Relaxed structures: CrMoPt6

In CrMoPt6, every Mo atom was replaced by V, Nb, Ta or W. Each began in the structure of CrMoPt6, and the atoms and the lattice relaxed within its symmetry.

CrMoPt6 (P-6m2), spin-polarized, relaxed in r2SCAN-L (VASP):
{"group": "P-6m2", "cell": {"a": 5.56, "c": 4.601}, "sites": [["Cr", "1a", 0, 0, 0], ["Mo", "1d", "1/3", "2/3", 0.5], ["Pt", "3j", 0.0062, 0.5031, 0], ["Pt", "3k", 0.3324, 0.1662, 0.5]]}

CrMoPt6 (P-6m2), spin-polarized, relaxed in HISS (our DFT code) (doubtful):
{"group": "P-6m2", "cell": {"a": 5.49, "c": 4.591}, "sites": [["Cr", "1a", 0, 0, 0], ["Mo", "1d", "1/3", "2/3", 0.5], ["Pt", "3j", 0.0037, 0.5018, 0], ["Pt", "3k", 0.3376, 0.1688, 0.5]]}

VCrPt6 (P-6m2), spin-polarized, relaxed in PBEsol (our DFT code) (doubtful: two programs disagree under PBEsol):
{"group": "P-6m2", "cell": {"a": 5.471, "c": 4.451}, "sites": [["Cr", "1a", 0, 0, 0], ["Pt", "3j", 0.0052, 0.5026, 0], ["Pt", "3k", 0.3302, 0.1651, 0.5], ["V", "1d", "1/3", "2/3", 0.5]]}

VCrPt6 (P-6m2), spin-polarized, relaxed in HSE06 (our DFT code):
{"group": "P-6m2", "cell": {"a": 5.508, "c": 4.545}, "sites": [["Cr", "1a", 0, 0, 0], ["Pt", "3j", 0.0024, 0.5012, 0], ["Pt", "3k", 0.3349, 0.1674, 0.5], ["V", "1d", "1/3", "2/3", 0.5]]}

VCrPt6 (P-6m2), spin-polarized, relaxed in HISS (our DFT code) (doubtful: the cells may be in different spin or electronic states, so their differences needn't come from the stated change):
{"group": "P-6m2", "cell": {"a": 5.533, "c": 4.551}, "sites": [["Cr", "1a", 0, 0, 0], ["Pt", "3j", 0.0017, 0.5008, 0], ["Pt", "3k", 0.3366, 0.1683, 0.5], ["V", "1d", "1/3", "2/3", 0.5]]}

NbCrPt6 (P-6m2), spin-polarized, relaxed in PBEsol (our DFT code) (doubtful: two programs disagree under PBEsol):
{"group": "P-6m2", "cell": {"a": 5.538, "c": 4.505}, "sites": [["Cr", "1a", 0, 0, 0], ["Nb", "1d", "1/3", "2/3", 0.5], ["Pt", "3j", 0.0006, 0.5003, 0], ["Pt", "3k", 0.3302, 0.1651, 0.5]]}

NbCrPt6 (P-6m2), spin-polarized, relaxed in HSE06 (our DFT code):
{"group": "P-6m2", "cell": {"a": 5.578, "c": 4.529}, "sites": [["Cr", "1a", 0, 0, 0], ["Nb", "1d", "1/3", "2/3", 0.5], ["Pt", "3j", 0.0004, 0.5002, 0], ["Pt", "3k", 0.3354, 0.1677, 0.5]]}

NbCrPt6 (P-6m2), spin-polarized, relaxed in HISS (our DFT code):
{"group": "P-6m2", "cell": {"a": 5.569, "c": 4.526}, "sites": [["Cr", "1a", 0, 0, 0], ["Nb", "1d", "1/3", "2/3", 0.5], ["Pt", "3j", 0.0008, 0.5004, 0], ["Pt", "3k", 0.3368, 0.1684, 0.5]]}

TaCrPt6 (P-6m2), spin-polarized, relaxed in PBEsol (our DFT code) (doubtful: two programs disagree under PBEsol):
{"group": "P-6m2", "cell": {"a": 5.54, "c": 4.503}, "sites": [["Cr", "1a", 0, 0, 0], ["Pt", "3j", 0.0002, 0.5001, 0], ["Pt", "3k", 0.33, 0.165, 0.5], ["Ta", "1d", "1/3", "2/3", 0.5]]}

TaCrPt6 (P-6m2), spin-polarized, relaxed in HSE06 (our DFT code):
{"group": "P-6m2", "cell": {"a": 5.579, "c": 4.529}, "sites": [["Cr", "1a", 0, 0, 0], ["Pt", "3j", 0.5, 0, 0], ["Pt", "3k", 0.3352, 0.1676, 0.5], ["Ta", "1d", "1/3", "2/3", 0.5]]}

TaCrPt6 (P-6m2), spin-polarized, relaxed in HISS (our DFT code):
{"group": "P-6m2", "cell": {"a": 5.569, "c": 4.525}, "sites": [["Cr", "1a", 0, 0, 0], ["Pt", "3j", 0.0003, 0.5002, 0], ["Pt", "3k", 0.3365, 0.1683, 0.5], ["Ta", "1d", "1/3", "2/3", 0.5]]}

CrWPt6 (P-6m2), spin-polarized, relaxed in PBEsol (our DFT code) (doubtful: two programs disagree under PBEsol):
{"group": "P-6m2", "cell": {"a": 5.491, "c": 4.532}, "sites": [["Cr", "1a", 0, 0, 0], ["Pt", "3j", 0.006, 0.503, 0], ["Pt", "3k", 0.3305, 0.1652, 0.5], ["W", "1d", "1/3", "2/3", 0.5]]}

CrWPt6 (P-6m2), spin-polarized, relaxed in r2SCAN-L (VASP):
{"group": "P-6m2", "cell": {"a": 5.563, "c": 4.6}, "sites": [["Cr", "1a", 0, 0, 0], ["Pt", "3j", 0.0063, 0.5031, 0], ["Pt", "3k", 0.3321, 0.166, 0.5], ["W", "1d", "1/3", "2/3", 0.5]]}

CrWPt6 (P-6m2), spin-polarized, relaxed in HSE06 (our DFT code):
{"group": "P-6m2", "cell": {"a": 5.529, "c": 4.545}, "sites": [["Cr", "1a", 0, 0, 0], ["Pt", "3j", 0.0058, 0.5029, 0], ["Pt", "3k", 0.3358, 0.1679, 0.5], ["W", "1d", "1/3", "2/3", 0.5]]}

CrWPt6 (P-6m2), spin-polarized, relaxed in HISS (our DFT code) (doubtful):
{"group": "P-6m2", "cell": {"a": 5.507, "c": 4.561}, "sites": [["Cr", "1a", 0, 0, 0], ["Pt", "3j", 0.006, 0.503, 0], ["Pt", "3k", 0.337, 0.1685, 0.5], ["W", "1d", "1/3", "2/3", 0.5]]}
